Relaxed structures: ZrTaCN

Superlattices of ZrTaCN and ZrTaCP were built with (001) interfaces. Each has n planes of N and then n of P, and n was varied. Indices refer to the conventional cell of the ordered crystal (P4/mmm). Each stands free: its atoms and lattice relaxed, so the two kinds of layer share one in-plane lattice. The two pure crystals are given unstrained, in the same structure.

Zr2Ta2C2PN (P4/mmm), 2 + 2 superlattice, unstable to distortion according to a learned potential, relaxed in PBEsol (Quantum ESPRESSO):
{"group": "P4/mmm", "cell": {"a": 3.306, "c": 18.841}, "sites": [["C", "1c", 0.5, 0.5, 0], ["C", "1d", 0.5, 0.5, 0.5], ["C", "2h", 0.5, 0.5, 0.26], ["N", "2g", 0, 0, 0.3837], ["P", "2g", 0, 0, 0.1367], ["Ta", "1a", 0, 0, 0], ["Ta", "1b", 0, 0, 0.5], ["Ta", "2g", 0, 0, 0.2696], ["Zr", "2h", 0.5, 0.5, 0.1183], ["Zr", "2h", 0.5, 0.5, 0.3814]]}

Zr2Ta2C2PN (P4/mmm), 3 + 3 superlattice, unstable to distortion according to a learned potential, relaxed in PBEsol (Quantum ESPRESSO):
{"group": "P4/mmm", "cell": {"a": 3.311, "c": 28.114}, "sites": [["C", "2h", 0.5, 0.5, 0.0848], ["C", "2h", 0.5, 0.5, 0.2605], ["C", "2h", 0.5, 0.5, 0.421], ["N", "1b", 0, 0, 0.5], ["N", "2g", 0, 0, 0.3423], ["P", "1a", 0, 0, 0], ["P", "2g", 0, 0, 0.1781], ["Ta", "2g", 0, 0, 0.0877], ["Ta", "2g", 0, 0, 0.2666], ["Ta", "2g", 0, 0, 0.4204], ["Zr", "1c", 0.5, 0.5, 0], ["Zr", "1d", 0.5, 0.5, 0.5], ["Zr", "2h", 0.5, 0.5, 0.1659], ["Zr", "2h", 0.5, 0.5, 0.3419]]}
